Sn13Si3 (P3m1)

Sn13Si3 was built from Ge13Si3 (P3m1; itself made from Ge by substitution) by replacing Ge by Sn.

VASP relaxed the cell in PBEsol, with PBE PAW potentials (Si, Sn_d), a 520 eV cutoff, Gaussian smearing of 0.1 eV. A copy was also relaxed with the machine-learned potential MACE-MPA-0.

Computing times, on virtual CPUs of a shared server
Method | k-points | One run
PBEsol (VASP) | 9×9×1 | 12 min on 12 CPUs
MACE-MPA-0 | n/a | under 1 s on 1 CPU
One run is the wall time to compute the 16-atom cell from scratch, at fixed geometry with those k-points, plus any analysis of its bands, orbitals and charges, which differs between methods.

The density of states is a broadened average over interpolated bands, and can be 20% or more from the value at the Fermi level itself.

The crystal is trigonal (P3m1). Its primitive cell in fractional coordinates:
a, b, c = 4.468, 4.468, 29.428 Å; α, β, γ = 90°, 90°, 120°
Si 0 0 0.3091
Si 0 0 0.4422
Si 0.6667 0.3333 0.3268
Sn 0 0 0.2209
Sn 0 0 0.0541
Sn 0.3333 0.6667 0.1854
Sn 0.6667 0.3333 0.4163
Sn 0.3333 0.6667 0.0896
Sn 0 0 0.6968
Sn 0 0 0.7921
Sn 0 0 0.9588
Sn 0 0 0.5301
Sn 0.3333 0.6667 0.6614
Sn 0.6667 0.3333 0.8274
Sn 0.6667 0.3333 0.9234
Sn 0.3333 0.6667 0.5656

Property | PBEsol | MACE-MPA-0
Formation energy (eV/atom) | 0.116 | 0.094
Volume per atom (Å³) | 31.80 | 32.50
Bulk modulus (GPa) | n/a | 45
Density of states within 0.4 eV of E_F (states/eV per atom) | 0.14 | n/a

It has no band gap in PBEsol.

At 0 K, MACE-MPA-0 finds no imaginary vibration in a supercell of 64 atoms. In PBEsol it is unstable against its elements.